Relaxed structures: V4CP2

A uniaxial stress strained V4CP2 along [11-20]. Positive strain is tensile. Indices refer to the conventional cell of the ordered crystal (P-62m). The atoms and the rest of the lattice relaxed, so that the only stress is the imposed one.

V4CP2 (P-62m), relaxed in PBE (VASP):
{"group": "P-62m", "cell": {"a": 9.54, "c": 3.156}, "sites": [["C", "3f", 0, 0.6693, 0], ["P", "1a", 0, 0, 0], ["P", "2d", "1/3", "2/3", 0.5], ["P", "3g", 0, 0.2823, 0.5], ["V", "3g", 0, 0.5338, 0.5], ["V", "3g", 0, 0.8136, 0.5], ["V", "6j", 0.2082, 0.4519, 0]]}

V4CP2 (P-62m), -1.5% uniaxial strain along [11-20], relaxed in PBE (VASP):
{"group": "Amm2", "cell": {"a": 3.173, "b": 16.581, "c": 9.397}, "sites": [["C", "2a", 0, 0, 0.6701], ["C", "4d", 0, 0.1653, 0.1652], ["P", "2a", 0, 0, 0.0018], ["P", "2b", 0.5, 0, 0.2832], ["P", "4e", 0.5, 0.1409, 0.858], ["P", "4e", 0.5, 0.1678, 0.4994], ["V", "2b", 0.5, 0, 0.5343], ["V", "2b", 0.5, 0, 0.8148], ["V", "4d", 0, 0.1041, 0.3485], ["V", "4d", 0, 0.1216, 0.6692], ["V", "4d", 0, 0.2255, 0.9806], ["V", "4e", 0.5, 0.0931, 0.0937], ["V", "4e", 0.5, 0.2329, 0.2333]]}

V4CP2 (P-62m), -3% uniaxial strain along [11-20], relaxed in PBE (VASP):
{"group": "Amm2", "cell": {"a": 3.188, "b": 16.652, "c": 9.254}, "sites": [["C", "2a", 0, 0, 0.6707], ["C", "4d", 0, 0.1653, 0.1648], ["P", "2a", 0, 0, 0.004], ["P", "2b", 0.5, 0, 0.2845], ["P", "4e", 0.5, 0.1405, 0.8571], ["P", "4e", 0.5, 0.1692, 0.499], ["V", "2b", 0.5, 0, 0.535], ["V", "2b", 0.5, 0, 0.8162], ["V", "4d", 0, 0.1046, 0.3494], ["V", "4d", 0, 0.1213, 0.6685], ["V", "4d", 0, 0.2249, 0.9785], ["V", "4e", 0.5, 0.093, 0.0945], ["V", "4e", 0.5, 0.233, 0.233]]}

V4CP2 (P-62m), -4.5% uniaxial strain along [11-20], relaxed in PBE (VASP):
{"group": "Amm2", "cell": {"a": 3.206, "b": 16.702, "c": 9.111}, "sites": [["C", "2a", 0, 0, 0.6718], ["C", "4d", 0, 0.1651, 0.1647], ["P", "2a", 0, 0, 0.0058], ["P", "2b", 0.5, 0, 0.2848], ["P", "4e", 0.5, 0.1405, 0.8561], ["P", "4e", 0.5, 0.1699, 0.4985], ["V", "2b", 0.5, 0, 0.5358], ["V", "2b", 0.5, 0, 0.8176], ["V", "4d", 0, 0.1042, 0.3502], ["V", "4d", 0, 0.121, 0.6678], ["V", "4d", 0, 0.2247, 0.9771], ["V", "4e", 0.5, 0.093, 0.0948], ["V", "4e", 0.5, 0.2327, 0.2329]]}

V4CP2 (P-62m), -4.5% uniaxial strain along [11-20], other dimensions held, relaxed in PBE (VASP):
{"group": "Amm2", "cell": {"a": 3.156, "b": 16.524, "c": 9.111}, "sites": [["C", "2a", 0, 0, 0.6713], ["C", "4d", 0, 0.1653, 0.1649], ["P", "2a", 0, 0, 0.005], ["P", "2b", 0.5, 0, 0.2835], ["P", "4e", 0.5, 0.1402, 0.857], ["P", "4e", 0.5, 0.1693, 0.4988], ["V", "2b", 0.5, 0, 0.5346], ["V", "2b", 0.5, 0, 0.817], ["V", "4d", 0, 0.1036, 0.3501], ["V", "4d", 0, 0.1215, 0.6686], ["V", "4d", 0, 0.225, 0.9772], ["V", "4e", 0.5, 0.0931, 0.0945], ["V", "4e", 0.5, 0.2333, 0.2333]]}
